Relaxed structures: TiMoH

Biaxial strain was applied to TiMoH in the (100) plane. Positive strain is tensile. Indices refer to the conventional cell of the ordered crystal (Cm). The atoms and the rest of the lattice relaxed, so that the only stress is the imposed one.

TiMoH (Cm), relaxed in PBE (GPAW):
{"group": "Cm", "cell": {"a": 4.821, "b": 3.147, "c": 4.575, "beta": 95.46}, "sites": [["H", "2a", 0.4678, 0.5, 0.9595], ["Mo", "2a", 0.2795, 0, 0.7552], ["Ti", "2a", 0.2527, 0.5, 0.2853]]}

TiMoH (Cm), -0.8% biaxial strain in the (100) plane, relaxed in PBE (GPAW):
{"group": "Cm", "cell": {"a": 4.85, "b": 3.121, "c": 4.539, "beta": 96.14}, "sites": [["H", "2a", 0.477, 0.5, 0.9688], ["Mo", "2a", 0.2765, 0, 0.7505], ["Ti", "2a", 0.2465, 0.5, 0.2806]]}

TiMoH (Cm), -1.6% biaxial strain in the (100) plane, relaxed in PBE (GPAW):
{"group": "Cm", "cell": {"a": 4.882, "b": 3.096, "c": 4.503, "beta": 96.42}, "sites": [["H", "2a", 0.4823, 0.5, 0.9742], ["Mo", "2a", 0.2743, 0, 0.7482], ["Ti", "2a", 0.2434, 0.5, 0.2777]]}

TiMoH (Cm), -2.4% biaxial strain in the (100) plane, relaxed in PBE (GPAW):
{"group": "Cm", "cell": {"a": 4.915, "b": 3.071, "c": 4.466, "beta": 96.6}, "sites": [["H", "2a", 0.4862, 0.5, 0.9781], ["Mo", "2a", 0.2725, 0, 0.7465], ["Ti", "2a", 0.2413, 0.5, 0.2753]]}

TiMoH (Cm), -2.4% biaxial strain in the (100) plane, other dimensions held, relaxed in PBE (GPAW):
{"group": "Cm", "cell": {"a": 4.82, "b": 3.071, "c": 4.466, "beta": 95.37}, "sites": [["H", "2a", 0.4816, 0.5, 0.9746], ["Mo", "2a", 0.2755, 0, 0.7479], ["Ti", "2a", 0.2429, 0.5, 0.2775]]}
